Relaxed structures: Ti5Ge

In Ti5Ge, one Ti atom in 30 (site 1 of 3) was replaced by Sc or Ta. All runs used one cell of 36 atoms, in which the atoms and the lattice relaxed.

Ti5Ge (C2/m), relaxed in r2SCAN:
{"group": "C2/m", "cell": {"a": 3.943, "b": 13.019, "c": 3.844, "beta": 90.02}, "sites": [["Ge", "2d", 0, 0.5, 0.5], ["Ti", "2a", 0, 0, 0], ["Ti", "4g", 0, 0.3372, 0], ["Ti", "4h", 0, 0.1696, 0.5]]}

Ti5Ge (started in C2/m), relaxed in PBEsol:
{"group": "Cmmm", "cell": {"a": 3.899, "b": 12.718, "c": 3.853}, "sites": [["Ge", "2c", 0, 0.5, 0.5], ["Ti", "2a", 0, 0, 0], ["Ti", "4i", 0, 0.336, 0], ["Ti", "4j", 0, 0.1676, 0.5]]}

Ti5Ge (started in C2/m), relaxed in HSE06:
{"group": "Cmmm", "cell": {"a": 3.964, "b": 12.994, "c": 3.82}, "sites": [["Ge", "2c", 0, 0.5, 0.5], ["Ti", "2a", 0, 0, 0], ["Ti", "4i", 0, 0.3371, 0], ["Ti", "4j", 0, 0.1718, 0.5]]}

Sc substituting for Ti (site 1 of 3) in Ti5Ge (C2/m), 1 in 30, relaxed in r2SCAN:
{"group": "C2/m", "cell": {"a": 11.894, "b": 13.037, "c": 8.672, "beta": 117.19}, "sites": [["Ge", "4i", 0.0834, 0.5, 0.25], ["Ge", "4i", 0.0855, 0, 0.7473], ["Ge", "4i", 0.2464, 0.5, 0.7483], ["Sc", "2a", 0, 0, 0], ["Ti", "2d", 0, 0.5, 0.5], ["Ti", "4g", 0, 0.3359, 0], ["Ti", "4h", 0, 0.1635, 0.5], ["Ti", "4i", 0.1656, 0.5, 0], ["Ti", "4i", 0.1674, 0, 0.4994], ["Ti", "8j", 0.0823, 0.3306, 0.7495], ["Ti", "8j", 0.0842, 0.1727, 0.2528], ["Ti", "8j", 0.1669, 0.337, 0.501], ["Ti", "8j", 0.1687, 0.1672, 0], ["Ti", "8j", 0.2495, 0.3304, 0.2512]]}

Sc substituting for Ti (site 1 of 3) in Ti5Ge (C2/m), 1 in 30, relaxed in PBEsol:
{"group": "C2/m", "cell": {"a": 11.746, "b": 12.765, "c": 8.654, "beta": 116.9}, "sites": [["Ge", "4i", 0.0833, 0.5, 0.2501], ["Ge", "4i", 0.0852, 0, 0.7472], ["Ge", "4i", 0.2465, 0.5, 0.7482], ["Sc", "2a", 0, 0, 0], ["Ti", "2d", 0, 0.5, 0.5], ["Ti", "4g", 0, 0.3347, 0], ["Ti", "4h", 0, 0.1643, 0.5], ["Ti", "4i", 0.1656, 0.5, 0.0003], ["Ti", "4i", 0.1674, 0, 0.4992], ["Ti", "8j", 0.0822, 0.3322, 0.7497], ["Ti", "8j", 0.0844, 0.1702, 0.2528], ["Ti", "8j", 0.1666, 0.3361, 0.5011], ["Ti", "8j", 0.1689, 0.1674, 0.9998], ["Ti", "8j", 0.2492, 0.3321, 0.2512]]}

Sc substituting for Ti (site 1 of 3) in Ti5Ge (C2/m), 1 in 30, relaxed in HSE06:
{"group": "C2/m", "cell": {"a": 11.979, "b": 13.021, "c": 8.636, "beta": 117.54}, "sites": [["Ge", "4i", 0.0835, 0.5, 0.2502], ["Ge", "4i", 0.0858, 0, 0.7475], ["Ge", "4i", 0.2462, 0.5, 0.7483], ["Sc", "2a", 0, 0, 0], ["Ti", "2d", 0, 0.5, 0.5], ["Ti", "4g", 0, 0.3367, 0], ["Ti", "4h", 0, 0.1636, 0.5], ["Ti", "4i", 0.1654, 0.5, 0.9997], ["Ti", "4i", 0.1674, 0, 0.4994], ["Ti", "8j", 0.082, 0.3285, 0.7496], ["Ti", "8j", 0.0839, 0.1759, 0.2529], ["Ti", "8j", 0.1674, 0.3371, 0.5013], ["Ti", "8j", 0.1682, 0.1685, 0.0003], ["Ti", "8j", 0.2495, 0.3285, 0.2511]]}

Ta substituting for Ti (site 1 of 3) in Ti5Ge (C2/m), 1 in 30, relaxed in r2SCAN:
{"group": "C2/m", "cell": {"a": 11.829, "b": 13.026, "c": 8.652, "beta": 117.11}, "sites": [["Ge", "4i", 0.0835, 0.5, 0.2496], ["Ge", "4i", 0.0843, 0, 0.7479], ["Ge", "4i", 0.248, 0.5, 0.7481], ["Ta", "2a", 0, 0, 0], ["Ti", "2d", 0, 0.5, 0.5], ["Ti", "4g", 0, 0.3369, 0], ["Ti", "4h", 0, 0.1634, 0.5], ["Ti", "4i", 0.1658, 0, 0.4969], ["Ti", "4i", 0.1679, 0.5, 0.9998], ["Ti", "8j", 0.0833, 0.3305, 0.7501], ["Ti", "8j", 0.0837, 0.1688, 0.2508], ["Ti", "8j", 0.1663, 0.3366, 0.4995], ["Ti", "8j", 0.1672, 0.1627, 0.9996], ["Ti", "8j", 0.25, 0.3304, 0.2502]]}

Ta substituting for Ti (site 1 of 3) in Ti5Ge (C2/m), 1 in 30, relaxed in PBEsol:
{"group": "C2/m", "cell": {"a": 11.712, "b": 12.714, "c": 8.651, "beta": 116.84}, "sites": [["Ge", "4i", 0.0832, 0.5, 0.2496], ["Ge", "4i", 0.0847, 0, 0.7472], ["Ge", "4i", 0.247, 0.5, 0.7477], ["Ta", "2a", 0, 0, 0], ["Ti", "2d", 0, 0.5, 0.5], ["Ti", "4g", 0, 0.3348, 0], ["Ti", "4h", 0, 0.1642, 0.5], ["Ti", "4i", 0.167, 0, 0.4974], ["Ti", "4i", 0.167, 0.5, 0.9997], ["Ti", "8j", 0.0832, 0.332, 0.7503], ["Ti", "8j", 0.084, 0.1662, 0.2514], ["Ti", "8j", 0.1661, 0.3351, 0.4997], ["Ti", "8j", 0.1676, 0.163, 0.9994], ["Ti", "8j", 0.2496, 0.3321, 0.2501]]}

Ta substituting for Ti (site 1 of 3) in Ti5Ge (C2/m), 1 in 30, relaxed in HSE06:
{"group": "C2/m", "cell": {"a": 11.885, "b": 13.011, "c": 8.616, "beta": 117.36}, "sites": [["Ge", "4i", 0.0833, 0.5, 0.2496], ["Ge", "4i", 0.0842, 0, 0.7482], ["Ge", "4i", 0.2482, 0.5, 0.7484], ["Ta", "2a", 0, 0, 0], ["Ti", "2d", 0, 0.5, 0.5], ["Ti", "4g", 0, 0.3368, 0], ["Ti", "4h", 0, 0.1633, 0.5], ["Ti", "4i", 0.1654, 0, 0.4967], ["Ti", "4i", 0.1682, 0.5, 0.0007], ["Ti", "8j", 0.0835, 0.3283, 0.75], ["Ti", "8j", 0.0838, 0.1713, 0.2511], ["Ti", "8j", 0.1663, 0.3367, 0.4996], ["Ti", "8j", 0.1673, 0.1635, 0.9998], ["Ti", "8j", 0.2499, 0.1719, 0.7498]]}
